Computed properties of YTaN2O (C2/m)

This crystal was built from LaTaN2O (C2/m) by replacing La by Y, then relaxing it anew from a structure of space group C2/m.

Method
The geometry is from PBEsol (GPAW, 850 eV cutoff) under symmetry constraints. Single-point runs followed with the hybrid HSE06 (VASP). Values from the machine-learned potential MACE-MPA-0 follow a separate relaxation.

Computing times, on virtual CPUs of a shared AMD EPYC server
Method | k-points | One run
PBEsol (GPAW) | 6×6×6 | 3.3 min on 6 CPUs
r2SCAN (GPAW) | 6×6×6 | 7.5 min on 8 CPUs
HLE17 (VASP) | 6×6×6 | not given
DD-r2SCANH (VASP) | 3×3×3 | not given
HSE06 (VASP) | 3×3×3 | not given
RPA@r2SCAN (VASP) | n/a | not given
MACE-MPA-0 | n/a | under 1 s on 1 CPU
One run is the wall time to compute the 10-atom cell from scratch, at fixed geometry with those k-points, plus any analysis of its bands, orbitals and charges, which differs between methods. One run of DD-r2SCANH (VASP) leaves out the run for its permittivity. The RPA's time for a cell covers about twenty starts of its program, on the primitive cell and several k-meshes, which count as one run.

A machine-learned potential finds that this structure, once disturbed, distorts and gains at least 35 meV per atom.

Structure
The crystal is monoclinic (C2/m). Its primitive cell in POSCAR format:
YTaN2O
1.0
3.8559 -3.902 -0.0027
3.8559 3.902 -0.0027
-3.8338 0 4.0379
N O Y Ta
4 2 2 2
Direct
0.705 0.295 0.5
0.295 0.705 0.5
0.1414 0.1414 0.9311
0.8586 0.8586 0.0689
0.6698 0.3302 0
0.3302 0.6698 0
0.2668 0.2668 0.5007
0.7332 0.7332 0.4993
0 0.5 0
0.5 0 0

Y has 4 N at 2.29 to 2.60 and 2 O at 2.41 Å; Ta has 4 N at 2.05 and 2 O at 2.03 Å.

Properties
Property | PBEsol | HSE06 | MACE-MPA-0
Band gap (eV) | 0.77 | 1.67 | n/a
Formation energy (eV/atom) | −1.993 | n/a | −1.945
Volume per atom (Å³) | 12.14 | n/a | 12.69

In PBEsol the gap is direct; the valence edge is mainly N p; the conduction edge is mainly Ta d.

Stability
At 0 K, MACE-MPA-0 finds it unstable, with imaginary vibration at the zone centre (down to 142i cm⁻¹). In PBEsol another structure, of space group Ima2, lies 27 meV/atom lower. The RPA's numerical error is about 5 meV per atom in a crystal with a clear gap and 15 in one without, or at times three times that, so it doesn't resolve smaller differences. Between two structures, the frozen 4f shell of Ta can add up to 5 meV per atom for each 1% by which their volumes differ. In RPA@r2SCAN (VASP), at the PBEsol geometry and so with some strain energy, this crystal's formation energy from the elements is −2.044 eV/atom, and another structure, of space group Ima2, lies 24 meV/atom lower.